Relaxed structures: VNbO4

In VNbO4, every O atom was replaced by S or Se. Each began in the structure of VNbO4, and the atoms and the lattice relaxed within its symmetry.

VNbO4 (P21), spin-polarized, relaxed in r2SCAN (doubtful):
{"group": "P2_1", "cell": {"a": 5.577, "b": 4.692, "c": 5.579, "beta": 114.78}, "sites": [["Nb", "2a", 0.2488, 0.0016, 0.9974], ["O", "2a", 0.0947, 0.702, 0.1471], ["O", "2a", 0.1059, 0.7997, 0.6561], ["O", "2a", 0.3943, 0.1992, 0.3437], ["O", "2a", 0.4063, 0.2981, 0.8526], ["V", "2a", 0.2511, 0.4994, 0.4995]]}

VNbS4 (P21/c), spin-polarized, relaxed in PBEsol:
{"group": "P2_1/c", "cell": {"a": 6.207, "b": 6.054, "c": 6.202, "beta": 117.26}, "sites": [["Nb", "2a", 0, 0, 0], ["S", "4e", 0.1186, 0.1456, 0.3992], ["S", "4e", 0.3937, 0.6602, 0.6212], ["V", "2d", 0.5, 0, 0.5]]}
